Relaxed structures: Na2LiTlCl6

One point defect at a time was put into Na2LiTlCl6: Na vacancy (site 2 of 2); Tl vacancy; Na-on-Tl antisite. The perfect cell has 40 atoms. Its lattice was held, and the atoms relaxed.

A neutral Na vacancy (site 2 of 2) in Na2LiTlCl6 (R3), 40-atom cell, spin-polarized, relaxed in r2SCAN:
{"group": "R3", "cell": {"a": 13.333, "c": 20.015}, "sites": [["Cl", "9b", 0.004, 0.3415, 0.5875], ["Cl", "9b", 0.0053, 0.8303, 0.9201], ["Cl", "9b", 0.0055, 0.8408, 0.5866], ["Cl", "9b", 0.0159, 0.6706, 0.7352], ["Cl", "9b", 0.0166, 0.1714, 0.7337], ["Cl", "9b", 0.1582, 0.4838, 0.7332], ["Cl", "9b", 0.1665, 0.0084, 0.4043], ["Cl", "9b", 0.1687, 0.1574, 0.26], ["Li", "3a", 0, 0, 0.6614], ["Li", "9b", 0.1659, 0.3361, 0.0077], ["Na", "3a", 0, 0, 0.9975], ["Na", "9b", 0.1669, 0.8323, 0.3325], ["Na", "9b", 0.167, 0.8315, 0.8306], ["Tl", "3a", 0, 0, 0.3345], ["Tl", "9b", 0.0015, 0.5028, 0.3184]]}

A neutral Na vacancy (site 2 of 2) in Na2LiTlCl6 (R3), 40-atom cell, spin-polarized, relaxed in PBEsol:
{"group": "R3", "cell": {"a": 13.252, "c": 20.257}, "sites": [["Cl", "9b", 0.0052, 0.3279, 0.9223], ["Cl", "9b", 0.0061, 0.843, 0.5886], ["Cl", "9b", 0.0077, 0.8301, 0.9225], ["Cl", "9b", 0.0165, 0.6697, 0.7345], ["Cl", "9b", 0.0169, 0.1707, 0.7337], ["Cl", "9b", 0.1565, 0.4825, 0.7327], ["Cl", "9b", 0.1678, 0.0109, 0.4021], ["Cl", "9b", 0.1698, 0.1576, 0.2601], ["Li", "3a", 0, 0, 0.6626], ["Li", "9b", 0.1655, 0.3355, 0.0042], ["Na", "3a", 0, 0, 0.9985], ["Na", "9b", 0.1665, 0.8315, 0.8299], ["Na", "9b", 0.167, 0.8325, 0.3327], ["Tl", "3a", 0, 0, 0.3332], ["Tl", "9b", 0.0018, 0.5031, 0.3195]]}

A neutral Tl vacancy in Na2LiTlCl6 (R3), 40-atom cell, spin-polarized, relaxed in r2SCAN:
{"group": "R3", "cell": {"a": 13.333, "c": 20.015}, "sites": [["Cl", "9b", 0.001, 0.6504, 0.4046], ["Cl", "9b", 0.0038, 0.8286, 0.9242], ["Cl", "9b", 0.0057, 0.3475, 0.2449], ["Cl", "9b", 0.0063, 0.1686, 0.7325], ["Cl", "9b", 0.159, 0.4825, 0.7342], ["Cl", "9b", 0.163, 0.1595, 0.5853], ["Cl", "9b", 0.1782, 0.0362, 0.3912], ["Cl", "9b", 0.1793, 0.1358, 0.2766], ["Li", "3a", 0, 0, 0.6705], ["Li", "9b", 0.0225, 0.5264, 0.6799], ["Na", "3a", 0, 0, 0.0002], ["Na", "3a", 0, 0, 0.4843], ["Na", "9b", 0.006, 0.4968, 0.5002], ["Na", "9b", 0.0157, 0.5063, 0.995], ["Tl", "9b", 0.0087, 0.5037, 0.3191]]}

A neutral Tl vacancy in Na2LiTlCl6 (R3), 40-atom cell, spin-polarized, relaxed in PBEsol:
{"group": "R3", "cell": {"a": 13.252, "c": 20.257}, "sites": [["Cl", "9b", 0.0028, 0.3451, 0.2473], ["Cl", "9b", 0.0044, 0.8282, 0.9252], ["Cl", "9b", 0.0063, 0.1675, 0.7315], ["Cl", "9b", 0.0166, 0.6828, 0.7367], ["Cl", "9b", 0.1583, 0.4814, 0.7335], ["Cl", "9b", 0.1613, 0.1575, 0.587], ["Cl", "9b", 0.178, 0.0379, 0.3907], ["Cl", "9b", 0.1788, 0.1338, 0.2782], ["Li", "3a", 0, 0, 0.6677], ["Li", "9b", 0.0229, 0.5249, 0.6777], ["Na", "3a", 0, 0, 0.0006], ["Na", "3a", 0, 0, 0.4841], ["Na", "9b", 0.008, 0.4981, 0.499], ["Na", "9b", 0.017, 0.5067, 0.9954], ["Tl", "9b", 0.0091, 0.5042, 0.3197]]}

A neutral Na-on-Tl antisite in Na2LiTlCl6 (R3), 40-atom cell, spin-polarized, relaxed in r2SCAN:
40
Lattice="6.6665 3.8489 -6.6718 0 7.6978 6.6717 6.6664 -3.8489 6.6717" pbc="T T T"
Na 6.645 7.511 -3.375
Na 3.496 1.993 -3.289
Cl 7.665 5.745 -1.463
Cl 7.783 2 -1.286
Cl 4.367 3.797 -1.319
Li 6.548 3.882 -0.194
Na 6.589 -0.005 0.25
Na 3.303 5.837 0.249
Tl 6.768 7.646 0.164
Tl 9.902 1.899 0.283
Tl 3.285 1.954 0.288
Cl 12.25 1.905 1.419
Cl 9.031 7.736 1.412
Cl 2.121 0 1.506
Cl 5.77 5.726 1.533
Cl 5.687 9.592 1.51
Cl 5.55 2.111 1.597
Cl 8.983 3.913 1.591
Cl 8.894 0.118 1.791
Cl 2.262 3.753 1.752
Na 6.824 3.699 3.331
Na 9.746 9.601 3.363
Cl 7.924 -1.825 5.205
Cl 4.347 -0.3 5.2
Cl 11.286 3.884 5.248
Cl 4.808 4.385 5.158
Cl 1.189 5.496 5.164
Cl 7.198 5.614 5.177
Cl 10.72 7.624 5.355
Cl 4.295 7.888 5.361
Cl 7.38 1.824 5.699
Li 6.459 -0.367 6.337
Na 3.452 1.977 6.42
Li 10.33 5.599 6.709
Li 3.483 5.927 6.718
Na 6.71 4.143 7.438
Cl 5.822 1.662 7.851
Cl 9.182 4.191 8.2
Cl 5.192 5.972 8.423
Na 6.646 3.782 13.072

A neutral Na-on-Tl antisite in Na2LiTlCl6 (R3), 40-atom cell, spin-polarized, relaxed in PBEsol:
40
Lattice="6.6262 3.8256 -6.7524 0 7.6512 6.7523 6.6261 -3.8256 6.7523" pbc="T T T"
Na 6.577 7.435 -3.385
Na 9.681 1.922 -3.348
Na 3.521 1.963 -3.312
Cl 7.594 5.698 -1.455
Cl 7.742 1.997 -1.302
Cl 4.367 3.769 -1.312
Li 6.544 3.852 -0.121
Na 6.55 0.001 0.238
Tl 9.862 1.876 0.242
Na 3.276 5.807 0.239
Tl 6.728 7.61 0.161
Tl 3.266 1.94 0.256
Cl 12.176 1.872 1.422
Cl 8.987 7.706 1.4
Cl 2.098 -0.002 1.469
Cl 8.87 3.854 1.548
Cl 5.741 5.691 1.537
Cl 5.671 9.559 1.496
Cl 5.51 2.127 1.584
Cl 8.905 0.015 1.689
Cl 2.152 3.716 1.682
Na 6.745 3.703 3.379
Cl 1.224 5.436 5.228
Cl 7.888 -1.791 5.256
Cl 4.377 -0.313 5.287
Cl 4.783 4.388 5.271
Cl 7.167 5.54 5.295
Cl 11.216 3.903 5.358
Cl 10.657 7.574 5.385
Cl 4.272 7.822 5.431
Cl 7.28 1.84 5.827
Li 6.492 -0.366 6.518
Na 3.43 1.962 6.476
Li 3.434 5.892 6.815
Li 10.226 5.64 6.859
Na 6.668 4.125 7.597
Cl 5.753 1.637 7.955
Cl 9.152 4.156 8.324
Cl 5.132 5.972 8.513
Na 6.611 3.755 13.165
